Relaxed structures: MgS

In MgS, every Mg atom was replaced by Ca, Zn, Sr or Cd. Each began in the structure of MgS, and the atoms and the lattice relaxed within its symmetry.

MgS (Fm-3m), relaxed in AM05 (VASP):
{"group": "Fm-3m", "cell": {"a": 5.186}, "sites": [["Mg", "4a", 0, 0, 0], ["S", "4b", 0, 0, 0.5]]}

MgS (Fm-3m), relaxed in SCAN (GPAW):
{"group": "Fm-3m", "cell": {"a": 5.198}, "sites": [["Mg", "4a", 0, 0, 0], ["S", "4b", 0, 0, 0.5]]}

CaS (Fm-3m), relaxed in r2SCAN (VASP):
{"group": "Fm-3m", "cell": {"a": 5.704}, "sites": [["Ca", "4a", 0, 0, 0], ["S", "4b", 0, 0, 0.5]]}

CaS (Fm-3m), relaxed in AM05 (VASP):
{"group": "Fm-3m", "cell": {"a": 5.654}, "sites": [["Ca", "4a", 0, 0, 0], ["S", "4b", 0, 0, 0.5]]}

ZnS (Fm-3m), unstable to distortion according to a learned potential, relaxed in AM05 (VASP):
{"group": "Fm-3m", "cell": {"a": 5.022}, "sites": [["S", "4b", 0, 0, 0.5], ["Zn", "4a", 0, 0, 0]]}

ZnS (Fm-3m), unstable to distortion according to a learned potential, relaxed in SCAN (GPAW):
{"group": "Fm-3m", "cell": {"a": 5.051}, "sites": [["S", "4b", 0, 0, 0.5], ["Zn", "4a", 0, 0, 0]]}

CdS (Fm-3m), relaxed in AM05 (VASP):
{"group": "Fm-3m", "cell": {"a": 5.414}, "sites": [["Cd", "4a", 0, 0, 0], ["S", "4b", 0, 0, 0.5]]}

CdS (Fm-3m), relaxed in SCAN (GPAW):
{"group": "Fm-3m", "cell": {"a": 5.441}, "sites": [["Cd", "4a", 0, 0, 0], ["S", "4b", 0, 0, 0.5]]}
